Relaxed structures: AlBN2

Hydrostatic pressure was applied to AlBN2. The atoms and the lattice relaxed at each pressure.

AlBN2 (P-6m2), at 0.5 GPa, relaxed in PBE+D3(BJ) (ABINIT) (doubtful):
{"group": "P-6m2", "cell": {"a": 2.867, "c": 6.72}, "sites": [["Al", "1a", 0, 0, 0], ["B", "1b", 0, 0, 0.5], ["N", "1d", "1/3", "2/3", 0.5], ["N", "1e", "2/3", "1/3", 0]]}
